Relaxed structures: BeZn4Te5

In BeZn4Te5, a fraction x of the Zn atoms was replaced by Hg. Every composition used one cell of 20 atoms with 8 of these sites, and the atoms and the lattice relaxed.

BeZn4Te5 (Cm), relaxed in r2SCAN (VASP):
{"group": "Cm", "cell": {"a": 7.379, "b": 4.266, "c": 17.571, "beta": 97.98}, "sites": [["Be", "2a", 0.0004, 0.5, 0.5005], ["Te", "2a", 0.0452, 0.5, 0.6411], ["Te", "2a", 0.1534, 0, 0.4586], ["Te", "2a", 0.2527, 0.5, 0.2537], ["Te", "2a", 0.3521, 0, 0.0496], ["Te", "2a", 0.4465, 0.5, 0.8454], ["Zn", "2a", 0.1036, 0, 0.3066], ["Zn", "2a", 0.2033, 0.5, 0.1023], ["Zn", "2a", 0.2971, 0, 0.8982], ["Zn", "2a", 0.3957, 0.5, 0.694]]}

BeZn4Te5 (Cm), relaxed in PBEsol (VASP):
{"group": "Cm", "cell": {"a": 7.319, "b": 4.239, "c": 17.438, "beta": 97.96}, "sites": [["Be", "2a", 0.0003, 0.5, 0.5001], ["Te", "2a", 0.047, 0.5, 0.6406], ["Te", "2a", 0.1533, 0, 0.4593], ["Te", "2a", 0.251, 0.5, 0.2541], ["Te", "2a", 0.35, 0, 0.0496], ["Te", "2a", 0.4479, 0.5, 0.845], ["Zn", "2a", 0.1022, 0, 0.3073], ["Zn", "2a", 0.2012, 0.5, 0.1025], ["Zn", "2a", 0.299, 0, 0.8979], ["Zn", "2a", 0.3981, 0.5, 0.6935]]}

BeZn4Te5 (Cm), relaxed in revTPSS (VASP):
{"group": "Cm", "cell": {"a": 7.341, "b": 4.251, "c": 17.51, "beta": 97.97}, "sites": [["Be", "2a", 0.4999, 0, 0.5002], ["Te", "2a", 0.0466, 0.5, 0.6408], ["Te", "2a", 0.1529, 0, 0.459], ["Te", "2a", 0.2515, 0.5, 0.2539], ["Te", "2a", 0.3505, 0, 0.0495], ["Te", "2a", 0.4475, 0.5, 0.8451], ["Zn", "2a", 0.1029, 0, 0.3071], ["Zn", "2a", 0.2018, 0.5, 0.1025], ["Zn", "2a", 0.2987, 0, 0.8981], ["Zn", "2a", 0.3977, 0.5, 0.6937]]}

BeZn4Te5 (Cm), relaxed in r2SCAN-L (VASP):
{"group": "Cm", "cell": {"a": 7.377, "b": 4.267, "c": 17.593, "beta": 98.04}, "sites": [["Be", "2a", 0.0008, 0.5, 0.4995], ["Te", "2a", 0.0533, 0, 0.155], ["Te", "2a", 0.149, 0.5, 0.9505], ["Te", "2a", 0.2481, 0, 0.746], ["Te", "2a", 0.3478, 0.5, 0.5409], ["Te", "2a", 0.453, 0, 0.3595], ["Zn", "2a", 0.1016, 0, 0.3064], ["Zn", "2a", 0.2022, 0.5, 0.1018], ["Zn", "2a", 0.2976, 0, 0.8975], ["Zn", "2a", 0.3967, 0.5, 0.6927]]}

Be2Zn5Hg3Te10 (Pm), relaxed in PBEsol (VASP):
{"group": "Pm", "cell": {"a": 7.488, "b": 4.325, "c": 17.858, "beta": 98.12}, "sites": [["Be", "1a", 0.4964, 0, 0.4999], ["Be", "1b", 0.002, 0.5, 0.4974], ["Hg", "1a", 0.3028, 0, 0.8979], ["Hg", "1a", 0.8938, 0, 0.6889], ["Hg", "1b", 0.6031, 0.5, 0.3034], ["Te", "1a", 0.053, 0, 0.1583], ["Te", "1a", 0.2612, 0, 0.7408], ["Te", "1a", 0.4395, 0, 0.3636], ["Te", "1a", 0.6674, 0, 0.9548], ["Te", "1a", 0.8428, 0, 0.5312], ["Te", "1b", 0.1364, 0.5, 0.9573], ["Te", "1b", 0.348, 0.5, 0.5412], ["Te", "1b", 0.5484, 0.5, 0.1463], ["Te", "1b", 0.7366, 0.5, 0.7527], ["Te", "1b", 0.968, 0.5, 0.3602], ["Zn", "1a", 0.1009, 0, 0.3067], ["Zn", "1a", 0.7067, 0, 0.103], ["Zn", "1b", 0.1957, 0.5, 0.1054], ["Zn", "1b", 0.3999, 0.5, 0.6905], ["Zn", "1b", 0.7974, 0.5, 0.9006]]}

BeZn2Hg2Te5 (Pm), relaxed in PBEsol (VASP):
{"group": "Pm", "cell": {"a": 7.543, "b": 4.357, "c": 18.006, "beta": 98.17}, "sites": [["Be", "1a", 0.5012, 0, 0.4998], ["Be", "1b", 0.9994, 0.5, 0.4995], ["Hg", "1a", 0.1055, 0, 0.3057], ["Hg", "1a", 0.2971, 0, 0.8916], ["Hg", "1a", 0.697, 0, 0.1038], ["Hg", "1a", 0.8922, 0, 0.6909], ["Te", "1a", 0.065, 0, 0.1504], ["Te", "1a", 0.2608, 0, 0.7361], ["Te", "1a", 0.4666, 0, 0.3642], ["Te", "1a", 0.6607, 0, 0.9479], ["Te", "1a", 0.8446, 0, 0.5346], ["Te", "1b", 0.1409, 0.5, 0.9543], ["Te", "1b", 0.3485, 0.5, 0.5386], ["Te", "1b", 0.5383, 0.5, 0.1647], ["Te", "1b", 0.7355, 0.5, 0.7524], ["Te", "1b", 0.9419, 0.5, 0.3639], ["Zn", "1b", 0.2031, 0.5, 0.1018], ["Zn", "1b", 0.4009, 0.5, 0.6875], ["Zn", "1b", 0.6002, 0.5, 0.3123], ["Zn", "1b", 0.8005, 0.5, 0.9001]]}

BeZn2Hg2Te5 (Pm), relaxed in revTPSS (VASP):
{"group": "Pm", "cell": {"a": 7.584, "b": 4.374, "c": 18.145, "beta": 98.24}, "sites": [["Be", "1a", 0.5012, 0, 0.4995], ["Be", "1b", 0.9999, 0.5, 0.4993], ["Hg", "1a", 0.1053, 0, 0.3046], ["Hg", "1a", 0.2955, 0, 0.8903], ["Hg", "1a", 0.6949, 0, 0.103], ["Hg", "1a", 0.8901, 0, 0.6905], ["Te", "1a", 0.0644, 0, 0.1498], ["Te", "1a", 0.2602, 0, 0.7354], ["Te", "1a", 0.4664, 0, 0.3643], ["Te", "1a", 0.6601, 0, 0.9476], ["Te", "1a", 0.8449, 0, 0.5347], ["Te", "1b", 0.1419, 0.5, 0.955], ["Te", "1b", 0.3493, 0.5, 0.539], ["Te", "1b", 0.5387, 0.5, 0.1657], ["Te", "1b", 0.7355, 0.5, 0.7534], ["Te", "1b", 0.9423, 0.5, 0.364], ["Zn", "1b", 0.2047, 0.5, 0.1024], ["Zn", "1b", 0.4021, 0.5, 0.6876], ["Zn", "1b", 0.6008, 0.5, 0.3131], ["Zn", "1b", 0.802, 0.5, 0.9009]]}

BeZn2Hg2Te5 (Pm), relaxed in r2SCAN-L (VASP):
{"group": "Pm", "cell": {"a": 7.638, "b": 4.39, "c": 18.276, "beta": 98.46}, "sites": [["Be", "1a", 0.5026, 0, 0.4991], ["Be", "1b", 0.9995, 0.5, 0.4989], ["Hg", "1a", 0.1061, 0, 0.3044], ["Hg", "1a", 0.2937, 0, 0.8894], ["Hg", "1a", 0.6938, 0, 0.1032], ["Hg", "1a", 0.8898, 0, 0.6909], ["Te", "1a", 0.0648, 0, 0.1494], ["Te", "1a", 0.2612, 0, 0.7344], ["Te", "1a", 0.4681, 0, 0.3649], ["Te", "1a", 0.6595, 0, 0.9475], ["Te", "1a", 0.8457, 0, 0.5348], ["Te", "1b", 0.1403, 0.5, 0.9553], ["Te", "1b", 0.3505, 0.5, 0.5388], ["Te", "1b", 0.5375, 0.5, 0.1667], ["Te", "1b", 0.7343, 0.5, 0.754], ["Te", "1b", 0.9427, 0.5, 0.3648], ["Zn", "1b", 0.2046, 0.5, 0.1021], ["Zn", "1b", 0.4022, 0.5, 0.6866], ["Zn", "1b", 0.6024, 0.5, 0.3137], ["Zn", "1b", 0.8006, 0.5, 0.9012]]}

BeZnHg3Te5 (Pm), relaxed in PBEsol (VASP):
{"group": "Pm", "cell": {"a": 7.656, "b": 4.418, "c": 18.313, "beta": 98.11}, "sites": [["Be", "1a", 0.499, 0, 0.4998], ["Be", "1b", 0.9986, 0.5, 0.4994], ["Hg", "1a", 0.1028, 0, 0.3064], ["Hg", "1a", 0.2953, 0, 0.9003], ["Hg", "1a", 0.7035, 0, 0.0977], ["Hg", "1a", 0.8941, 0, 0.688], ["Hg", "1b", 0.4042, 0.5, 0.6891], ["Hg", "1b", 0.5994, 0.5, 0.3053], ["Te", "1a", 0.0643, 0, 0.1531], ["Te", "1a", 0.249, 0, 0.7468], ["Te", "1a", 0.4556, 0, 0.3673], ["Te", "1a", 0.6616, 0, 0.9439], ["Te", "1a", 0.8429, 0, 0.5342], ["Te", "1b", 0.1368, 0.5, 0.9587], ["Te", "1b", 0.345, 0.5, 0.5346], ["Te", "1b", 0.5371, 0.5, 0.1523], ["Te", "1b", 0.7561, 0.5, 0.754], ["Te", "1b", 0.9535, 0.5, 0.3662], ["Zn", "1b", 0.1977, 0.5, 0.1039], ["Zn", "1b", 0.8033, 0.5, 0.8991]]}

BeHg4Te5 (Cm), relaxed in r2SCAN (VASP):
{"group": "Cm", "cell": {"a": 7.808, "b": 4.539, "c": 18.797, "beta": 97.83}, "sites": [["Be", "2a", 0.0006, 0.5, 0.5017], ["Hg", "2a", 0.1053, 0, 0.3151], ["Hg", "2a", 0.2026, 0.5, 0.1057], ["Hg", "2a", 0.2987, 0, 0.8968], ["Hg", "2a", 0.3962, 0.5, 0.6885], ["Te", "2a", 0.0435, 0.5, 0.6315], ["Te", "2a", 0.1564, 0, 0.4668], ["Te", "2a", 0.2517, 0.5, 0.2566], ["Te", "2a", 0.3493, 0, 0.0479], ["Te", "2a", 0.4456, 0.5, 0.8392]]}

BeHg4Te5 (Cm), relaxed in PBEsol (VASP):
{"group": "Cm", "cell": {"a": 7.744, "b": 4.501, "c": 18.594, "beta": 97.81}, "sites": [["Be", "2a", 0.0006, 0.5, 0.5007], ["Hg", "2a", 0.1051, 0, 0.3152], ["Hg", "2a", 0.2025, 0.5, 0.1057], ["Hg", "2a", 0.2987, 0, 0.8967], ["Hg", "2a", 0.396, 0.5, 0.6882], ["Te", "2a", 0.0434, 0.5, 0.6314], ["Te", "2a", 0.1567, 0, 0.4676], ["Te", "2a", 0.2518, 0.5, 0.2571], ["Te", "2a", 0.3494, 0, 0.0481], ["Te", "2a", 0.4457, 0.5, 0.8394]]}

BeHg4Te5 (Cm), relaxed in revTPSS (VASP):
{"group": "Cm", "cell": {"a": 7.805, "b": 4.529, "c": 18.799, "beta": 97.83}, "sites": [["Be", "2a", 0.0008, 0.5, 0.5014], ["Hg", "2a", 0.105, 0, 0.3157], ["Hg", "2a", 0.2025, 0.5, 0.106], ["Hg", "2a", 0.2986, 0, 0.8968], ["Hg", "2a", 0.3961, 0.5, 0.6882], ["Te", "2a", 0.0436, 0.5, 0.6312], ["Te", "2a", 0.1566, 0, 0.4673], ["Te", "2a", 0.2517, 0.5, 0.2568], ["Te", "2a", 0.3494, 0, 0.0478], ["Te", "2a", 0.4456, 0.5, 0.8389]]}
